Monoclinic Cs5RbAu4I2 from first principles

This crystal was built from Cs3Au2I (Immm) by replacing 16.7% of the Cs by Rb in an ordered pattern.

HSE06: hybrid DFT, gave the structure
r2SCAN: meta-GGA DFT, relaxed for itself
r2SCAN+D3(BJ)-ATM+SOC: meta-GGA DFT, relaxed for itself

Computing times, on virtual CPUs of a shared Intel Xeon server
Method | k-points | One run
HSE06 | 2×2×2 | 74 s on 2 CPUs
r2SCAN | 3×3×3 | 96 s on 2 CPUs
r2SCAN+D3(BJ)-ATM+SOC | 3×3×3 | 76 s on 4 CPUs
DD-r2SCANH | 2×2×2 | 2.1 min on 2 CPUs
One run is the wall time to compute the 12-atom cell from scratch, at fixed geometry with those k-points, plus any analysis of its bands, orbitals and charges, which differs between methods. One run of DD-r2SCANH leaves out the run for its permittivity. Semilocal runs correct the energies, forces and stresses of HSE06 for a coarse k-mesh, and a single run's time leaves them out.

The formation energy's elemental references include the I2 molecule. The HSE06 k-mesh is coarse, which can put its gap about 0.05 eV off.

Property | Method and value
Band gap (eV) | HSE06 gives 3.27, r2SCAN gives 3.09, r2SCAN+D3(BJ)-ATM+SOC gives 3.01
Formation energy (eV/atom) | HSE06 gives −0.740, r2SCAN gives −0.821, r2SCAN+D3(BJ)-ATM+SOC gives −0.770
Volume per atom (Å³) | HSE06 gives 53.47, r2SCAN gives 50.67, r2SCAN+D3(BJ)-ATM+SOC gives 49.08
Harmonic-mean electron mass (m_e) | r2SCAN gives 0.511

The hybrid DD-r2SCANH in a DFT program disagrees on the band gap, giving 4.43 eV.

At 0 K, HSE06 finds no imaginary vibration at the zone centre.

data_Cs5RbAu4I2
_symmetry_space_group_name_H-M 'C2/m'
_symmetry_Int_Tables_number 12
_cell_length_a 9.218
_cell_length_b 16.009
_cell_length_c 9.217
_cell_angle_alpha 90
_cell_angle_beta 109.37
_cell_angle_gamma 90
loop_
_atom_site_label
_atom_site_fract_x
_atom_site_fract_y
_atom_site_fract_z
I1 0.2434 0 0.7553
Rb1 0 0 0
Cs1 0 0.5 0.5
Cs2 0 0.1745 0.5
Cs3 0 0.3262 0
Au1 0.2462 0.1621 0.2473